Relaxed structures: Rh3Te8

In Rh3Te8, one Te atom in 24 (4-fold site) was replaced by Se or Br. All runs used one cell of 33 atoms, in which the atoms and the lattice relaxed.

Rh3Te8 (R-3), relaxed in r2SCAN (VASP):
{"group": "R-3", "cell": {"a": 9.258, "c": 11.115}, "sites": [["Rh", "9d", 0, 0.5, 0.5], ["Te", "6c", 0, 0, 0.1302], ["Te", "18f", 0, 0.253, 0.624]]}

Se substituting for Te (4-fold site) in Rh3Te8 (R-3), 1 in 24, relaxed in r2SCAN (VASP):
{"group": "P3", "cell": {"a": 9.219, "c": 11.095}, "sites": [["Rh", "3d", 0.0004, 0.5005, 0.4999], ["Rh", "3d", 0.1644, 0.3303, 0.1658], ["Rh", "3d", 0.3313, 0.1656, 0.8339], ["Se", "1a", 0, 0, 0.1275], ["Te", "1a", 0, 0, 0.8791], ["Te", "1b", "1/3", "2/3", 0.2011], ["Te", "1b", "1/3", "2/3", 0.4617], ["Te", "1c", "2/3", "1/3", 0.5368], ["Te", "1c", "2/3", "1/3", 0.7973], ["Te", "3d", 0, 0.2514, 0.6241], ["Te", "3d", 0.0001, 0.749, 0.3748], ["Te", "3d", 0.0805, 0.4149, 0.9573], ["Te", "3d", 0.0814, 0.6671, 0.7096], ["Te", "3d", 0.4126, 0.3312, 0.0437], ["Te", "3d", 0.4141, 0.0811, 0.2898]]}

Se substituting for Te (4-fold site) in Rh3Te8 (R-3), 1 in 24, relaxed in PBEsol (VASP):
{"group": "P3", "cell": {"a": 9.07, "c": 10.9}, "sites": [["Rh", "3d", 0.0008, 0.5009, 0.4999], ["Rh", "3d", 0.1633, 0.3279, 0.1657], ["Rh", "3d", 0.3314, 0.1656, 0.8338], ["Se", "1a", 0, 0, 0.1305], ["Te", "1a", 0, 0, 0.8769], ["Te", "1b", "1/3", "2/3", 0.1978], ["Te", "1b", "1/3", "2/3", 0.4628], ["Te", "1c", "2/3", "1/3", 0.5344], ["Te", "1c", "2/3", "1/3", 0.7995], ["Te", "3d", 0.0028, 0.7545, 0.3786], ["Te", "3d", 0.0838, 0.6639, 0.7134], ["Te", "3d", 0.0861, 0.417, 0.9539], ["Te", "3d", 0.2494, 0.0031, 0.6203], ["Te", "3d", 0.4148, 0.3274, 0.0476], ["Te", "3d", 0.4199, 0.0831, 0.2862]]}

Br substituting for Te (4-fold site) in Rh3Te8 (R-3), 1 in 24, relaxed in r2SCAN (VASP):
{"group": "P3", "cell": {"a": 9.233, "c": 11.184}, "sites": [["Br", "1a", 0, 0, 0.146], ["Rh", "3d", 0.0012, 0.5008, 0.5009], ["Rh", "3d", 0.1691, 0.3416, 0.1677], ["Rh", "3d", 0.3383, 0.1703, 0.8336], ["Te", "1a", 0, 0, 0.8423], ["Te", "1b", "1/3", "2/3", 0.204], ["Te", "1b", "1/3", "2/3", 0.4638], ["Te", "1c", "2/3", "1/3", 0.538], ["Te", "1c", "2/3", "1/3", 0.7961], ["Te", "3d", 0.0022, 0.7473, 0.3748], ["Te", "3d", 0.0776, 0.4116, 0.9585], ["Te", "3d", 0.0813, 0.6679, 0.7086], ["Te", "3d", 0.2533, 0.0028, 0.6245], ["Te", "3d", 0.4109, 0.3323, 0.0421], ["Te", "3d", 0.4145, 0.0817, 0.2925]]}

Br substituting for Te (4-fold site) in Rh3Te8 (R-3), 1 in 24, relaxed in PBEsol (VASP):
{"group": "P3", "cell": {"a": 9.096, "c": 10.956}, "sites": [["Br", "1a", 0, 0, 0.148], ["Rh", "3d", 0.0013, 0.5006, 0.5007], ["Rh", "3d", 0.1679, 0.3385, 0.1665], ["Rh", "3d", 0.3364, 0.1689, 0.8332], ["Te", "1a", 0, 0, 0.852], ["Te", "1b", "1/3", "2/3", 0.2017], ["Te", "1b", "1/3", "2/3", 0.4653], ["Te", "1c", "2/3", "1/3", 0.5348], ["Te", "1c", "2/3", "1/3", 0.7978], ["Te", "3d", 0.0052, 0.7525, 0.3784], ["Te", "3d", 0.0832, 0.415, 0.9542], ["Te", "3d", 0.0835, 0.6652, 0.7122], ["Te", "3d", 0.2499, 0.0054, 0.6205], ["Te", "3d", 0.4136, 0.3289, 0.0461], ["Te", "3d", 0.4191, 0.0835, 0.2883]]}
